Relaxed structures: InAs

In InAs, every In atom was replaced by Al or Ga. Each began in the structure of InAs, and the atoms and the lattice relaxed within its symmetry.

InAs (Pa-3), relaxed in LDA (GPAW):
{"group": "Pa-3", "cell": {"a": 7.334}, "sites": [["As", "8c", 0.136, 0.136, 0.136], ["In", "8c", 0.1597, 0.6597, 0.8403]]}

AlAs (Pa-3), relaxed in LDA (GPAW):
{"group": "Pa-3", "cell": {"a": 6.894}, "sites": [["Al", "8c", 0.1576, 0.6576, 0.8424], ["As", "8c", 0.1406, 0.1406, 0.1406]]}

GaAs (Pa-3), held on the lattice of InAs, relaxed in LDA (GPAW):
{"group": "Pa-3", "cell": {"a": 7.334}, "sites": [["As", "8c", 0.1411, 0.1411, 0.1411], ["Ga", "8c", 0.1641, 0.6641, 0.8359]]}
